Tetragonal MgRu2Sn2 from first principles

The starting structure is a calculated one from the Alexandria database (agm002995538).

Structure relaxed by r2SCAN in our DFT code. Relaxed separately: PBEsol (our DFT code) and the machine-learned potential MACE-MPA-0.

Computing times, on virtual CPUs of a shared AMD EPYC server
Method | k-points | One run
r2SCAN (our DFT code) | 5×5×11 | 54 s on 1 CPU
r2SCAN (VASP) | 5×5×11 | not given
PBEsol (our DFT code) | 5×5×11 | 33 s on 1 CPU
TM (VASP) | 5×5×11 | not given
r2SCAN+SOC (our DFT code) | 5×5×11 | 70 s on 2 CPUs
HSE06 (our DFT code) | 5×5×10 | 52 s on 8 CPUs
MACE-MPA-0 | n/a | under 1 s on 1 CPU
PBEsol+DMFT (w2dynamics) | 12×6×6 | not given
One run is the wall time to compute the 10-atom cell from scratch, at fixed geometry with those k-points, plus any analysis of its bands, orbitals and charges, which differs between methods. DMFT's k-points and times are for primitive cells, which can have fewer atoms, and one run covers its bands and all the iterations of its loop.

The density of states is a broadened average over interpolated bands, and can be 20% or more from the value at the Fermi level itself.

Tetragonal, P4/mbm (No. 127), with a = 7.452 Å, c = 3.209 Å
Mg 2a (0, 0, 0)
Ru 4g (0.356, 0.144, 0)
Sn 4h (0.154, 0.346, 1/2)

Formation energy (eV/atom): r2SCAN gives −0.139, PBEsol gives −0.164, MACE-MPA-0 gives −0.125
Volume per atom (Å³): r2SCAN gives 17.82, PBEsol gives 17.61, MACE-MPA-0 gives 18.01
Bulk modulus (GPa): PBEsol gives 148
Density of states at E_F (states/eV per atom): r2SCAN gives 0.36, PBEsol gives 0.39
Shear modulus (GPa): PBEsol gives 54
Debye temperature from elasticity (K): PBEsol gives 318
Highest phonon at Γ (cm⁻¹): PBEsol gives 259, MACE-MPA-0 gives 214

It has no band gap in r2SCAN, and the states at the Fermi level are mainly Ru d. It has none in HSE06 either. Dynamical mean-field theory (PBEsol+DMFT in w2dynamics; U = 4.7 eV and J = 0.62 eV on Ru d) describes the paramagnet at 600 K. Such results depend on U and J. The paramagnet is a Fermi liquid. It has a mass enhancement of 1.1 and no large unscreened d moment.

At 0 K, PBEsol finds no imaginary vibration at the zone centre, though MACE-MPA-0 finds it unstable against strain.